Computed properties of Sc8InS4 (I4/m)

The starting structure is a calculated one from the Alexandria database (agm006048836).

Method
Our DFT code relaxed the cell in r2SCAN, with our DFT code's soft PAW datasets, plane waves to 500 eV, Gaussian smearing of 0.1 eV. That geometry also served for the hybrid HSE06 (our DFT code). A copy was also relaxed with PBEsol (our DFT code) and the machine-learned potential PET-OMat-S.

Computing times, on virtual CPUs of a shared AMD EPYC server
Method | k-points | One run
r2SCAN (our DFT code) | 9×9×9 | 90 s on 2 CPUs
r2SCAN (VASP) | 9×9×9 | not given
PBEsol (our DFT code) | 9×9×9 | 2.4 min on 1 CPU
MVS (VASP) | 9×9×9 | not given
r2SCAN (our DFT code, second run) | 9×9×9 | 61 s on 2 CPUs
HSE06 (our DFT code) | 9×9×9 | 91 s on 16 CPUs
PET-OMat-S | n/a | under 1 s on 1 CPU
One run is the wall time to compute the 13-atom cell from scratch, at fixed geometry with those k-points, plus any analysis of its bands, orbitals and charges, which differs between methods.

The formation energy's elemental references include the S8 molecule. HSE06 tends to make a metal's bands too wide and its moments too large, so a GGA is often nearer to measurement. The density of states is a broadened average over interpolated bands, and can be 20% or more from the value at the Fermi level itself.

Properties
Property | Method and value
Formation energy (eV/atom) | r2SCAN gives −1.379, PBEsol gives −1.303, PET-OMat-S gives −1.189
Volume per atom (Å³) | r2SCAN gives 20.68, PBEsol gives 20.00, PET-OMat-S gives 20.85
Bulk modulus (GPa) | PBEsol gives 82
Density of states within 0.4 eV of E_F (states/eV per atom) | r2SCAN gives 0.60, HSE06 gives 0.42, PBEsol gives 0.66
Shear modulus (GPa) | PBEsol gives 39
Debye temperature from elasticity (K) | PBEsol gives 392

It has no band gap in r2SCAN, and the states at the Fermi level are mainly Sc d. It has none in HSE06 either.

Stability
At 0 K, PBEsol finds no imaginary vibration at the zone centre, though PET-OMat-S finds it unstable against strain.

Structure
data_Sc8InS4
_symmetry_space_group_name_H-M 'I4/m'
_symmetry_Int_Tables_number 87
_cell_length_a 12.179
_cell_length_b 12.179
_cell_length_c 3.625
_cell_angle_alpha 90
_cell_angle_beta 90
_cell_angle_gamma 90
loop_
_atom_site_label
_atom_site_fract_x
_atom_site_fract_y
_atom_site_fract_z
S1 0.3122 0.156 0
Sc1 0.0456 0.3459 0
Sc2 0.3323 0.3701 0
In1 0 0 0